Relaxed structures: In7N2P2Sb3

One point defect at a time was put into In7N2P2Sb3: In vacancy (site 1 of 7); In vacancy (site 5 of 7). The perfect cell has 42 atoms. Its lattice was held, and the atoms relaxed.

A neutral In vacancy (site 1 of 7) in In7N2P2Sb3 (R3m), 42-atom cell, relaxed in r2SCAN:
41
Lattice="-6.2616 3.6151 0 0 7.2302 0 -2.0872 -1.205 -24.3897" pbc="T T T"
Sb -6.711 3.356 -23.508
Sb -2.087 4.134 -23.508
Sb -3.725 6.97 -23.508
In -6.275 3.608 -20.689
In -2.087 3.63 -20.689
In -4.161 7.222 -20.689
P -2.087 1.222 -19.771
P -4.189 4.812 -19.77
P -6.247 8.427 -19.771
In -2.088 1.222 -17.24
In -4.189 4.812 -17.239
In -6.247 8.426 -17.24
Sb -4.175 2.41 -15.885
Sb -6.262 6.025 -15.885
Sb -2.087 6.025 -15.922
In -4.174 2.409 -12.992
In -6.262 6.026 -12.992
In -2.089 6.024 -13.014
N -6.262 3.615 -12.526
N -2.087 3.615 -12.528
N -4.175 7.23 -12.528
In -6.273 3.609 -10.371
In -2.087 3.627 -10.372
In -4.164 7.224 -10.372
N -2.091 1.202 -9.866
N -4.165 4.825 -9.866
N -6.266 8.433 -9.866
In -2.085 1.202 -7.698
In -4.175 4.82 -7.698
In -6.263 8.439 -7.698
P -4.176 2.411 -6.795
P -6.261 6.023 -6.795
P -2.085 6.026 -6.788
In -4.303 2.485 -4.265
In -6.261 5.877 -4.265
In -1.959 6.099 -4.258
Sb -2.087 3.613 -2.972
Sb -4.176 7.232 -2.972
Sb -6.259 3.617 -2.641
In -2.087 3.615 -0.083
In -4.174 7.23 -0.083

A neutral In vacancy (site 1 of 7) in In7N2P2Sb3 (R3m), 42-atom cell, relaxed in PBEsol:
41
Lattice="-6.2043 3.5821 0 0 7.1641 0 -2.0681 -1.194 -24.4175" pbc="T T T"
Sb -6.672 3.312 -23.557
Sb -2.067 4.124 -23.557
Sb -3.666 6.894 -23.557
In -6.217 3.575 -20.75
In -2.067 3.598 -20.751
In -4.122 7.157 -20.751
P -2.067 1.212 -19.819
P -4.15 4.768 -19.818
P -6.188 8.35 -19.819
In -2.068 1.212 -17.298
In -4.15 4.768 -17.298
In -6.188 8.349 -17.298
Sb -4.136 2.389 -15.898
Sb -6.204 5.97 -15.898
Sb -2.067 5.971 -15.934
In -4.136 2.387 -12.99
In -6.205 5.971 -12.99
In -2.07 5.969 -13.009
N -6.204 3.582 -12.535
N -2.069 3.581 -12.537
N -4.137 7.164 -12.537
In -6.211 3.578 -10.372
In -2.069 3.588 -10.374
In -4.132 7.161 -10.374
N -2.075 1.195 -9.866
N -4.129 4.78 -9.866
N -6.207 8.351 -9.866
In -2.067 1.192 -7.702
In -4.139 4.775 -7.702
In -6.206 8.36 -7.702
P -4.141 2.39 -6.781
P -6.205 5.965 -6.781
P -2.065 5.972 -6.779
In -4.282 2.472 -4.264
In -6.205 5.802 -4.264
In -1.924 6.053 -4.262
Sb -2.069 3.581 -2.956
Sb -4.138 7.164 -2.956
Sb -6.204 3.582 -2.569
In -2.067 3.583 -0.072
In -4.135 7.165 -0.072

A neutral In vacancy (site 5 of 7) in In7N2P2Sb3 (R3m), 42-atom cell, relaxed in r2SCAN:
41
Lattice="-6.2616 3.6151 0 0 7.2302 0 -2.0872 -1.205 -24.3897" pbc="T T T"
Sb -6.237 3.629 -23.361
Sb -2.103 3.616 -23.36
Sb -4.182 7.216 -23.36
In -6.252 3.621 -20.496
In -2.089 3.615 -20.495
In -4.176 7.229 -20.495
P -2.085 1.196 -19.649
P -4.164 4.826 -19.634
P -6.268 8.442 -19.649
In -2.083 1.057 -17.079
In -4.044 4.896 -17.064
In -6.388 8.512 -17.079
Sb -4.171 2.407 -15.824
Sb -6.263 6.03 -15.824
Sb -2.081 6.029 -15.442
In -4.177 2.408 -12.874
In -6.264 6.024 -12.874
N -2.09 2.905 -12.402
N -5.649 3.969 -12.402
N -4.791 7.583 -12.402
In -6.609 3.414 -10.655
In -2.089 4.011 -10.655
In -3.832 7.03 -10.655
N -2.089 0.863 -9.926
N -3.88 4.99 -9.925
N -6.559 8.604 -9.926
In -2.089 1.111 -7.835
In -4.094 4.866 -7.835
In -6.344 8.481 -7.835
P -4.176 2.41 -6.998
P -6.263 6.024 -6.998
P -2.088 6.025 -6.714
In -4.179 2.413 -4.489
In -6.262 6.02 -4.489
In -2.083 6.028 -4.237
Sb -2.088 3.547 -3.071
Sb -6.202 3.649 -3.054
Sb -4.233 7.264 -3.071
In -6.24 3.628 -0.256
In -2.087 3.59 -0.28
In -4.196 7.243 -0.28

A neutral In vacancy (site 5 of 7) in In7N2P2Sb3 (R3m), 42-atom cell, relaxed in PBEsol:
41
Lattice="-6.2043 3.5821 0 0 7.1641 0 -2.0681 -1.194 -24.4175" pbc="T T T"
Sb -6.17 3.602 -23.368
Sb -2.089 3.58 -23.367
Sb -4.148 7.147 -23.367
In -6.192 3.589 -20.512
In -2.072 3.581 -20.511
In -4.139 7.161 -20.511
P -2.066 1.184 -19.66
P -6.212 8.365 -19.66
P -4.125 4.783 -19.638
In -2.064 1.029 -17.105
In -3.989 4.861 -17.082
In -6.345 8.444 -17.105
Sb -4.133 2.383 -15.84
Sb -6.207 5.976 -15.84
Sb -2.056 5.977 -15.418
In -4.14 2.386 -12.905
In -6.208 5.968 -12.905
N -2.071 2.897 -12.434
N -5.617 3.921 -12.435
N -4.731 7.504 -12.434
In -6.525 3.397 -10.653
In -2.07 3.947 -10.653
In -3.821 6.98 -10.653
N -2.071 0.9 -9.948
N -3.882 4.923 -9.947
N -6.461 8.503 -9.948
In -2.07 1.103 -7.854
In -4.059 4.821 -7.853
In -6.284 8.402 -7.854
P -4.138 2.388 -7.004
P -6.206 5.968 -7.004
P -2.068 5.97 -6.726
In -4.144 2.392 -4.511
In -6.205 5.961 -4.511
In -2.06 5.975 -4.257
Sb -2.068 3.509 -3.069
Sb -4.2 7.2 -3.069
Sb -6.139 3.62 -3.041
In -6.178 3.597 -0.254
In -2.068 3.551 -0.292
In -4.163 7.18 -0.292
